Relaxed structures: InGaAlAs3

Films of InGaAlAs3 with (100) faces were cut to different thicknesses. Each has the bulk's composition, and bare surfaces. Indices refer to the conventional cell of the ordered crystal (Imm2). On the tetragonal axes of the simpler crystal in which Al and Ga aren't told apart, (100) is of the type {100}. The in-plane lattice was held at the bulk's, and all atoms relaxed.

The (100) surface of InGaAlAs3 (Imm2), 10.3 Å film, relaxed in PBEsol (VASP):
30
Lattice="4.1108 0 0 0 17.4345 0 0 0 21.207" pbc="T T F"
As 0 1.569 6.158
As 0 6.976 6.293
As 0 13.027 6.334
Al 2.055 2.657 6.953
In 2.055 8.377 6.956
Ga 2.055 14.164 7.028
In 0 0.186 8.422
Ga 0 5.869 8.5
As 2.055 10.451 8.513
Al 0 11.833 8.498
As 2.055 4.472 8.578
As 2.055 16.012 8.583
As 0 1.684 10.603
Al 2.055 3.066 10.603
As 0 7.197 10.603
In 2.055 8.831 10.603
As 0 13.168 10.603
Ga 2.055 14.594 10.603
As 2.055 4.472 12.629
As 2.055 16.012 12.624
Ga 0 5.869 12.707
As 2.055 10.451 12.694
Al 0 11.833 12.709
In 0 0.186 12.785
Ga 2.055 14.164 14.179
Al 2.055 2.657 14.254
In 2.055 8.377 14.251
As 0 6.976 14.914
As 0 13.027 14.873
As 0 1.569 15.049
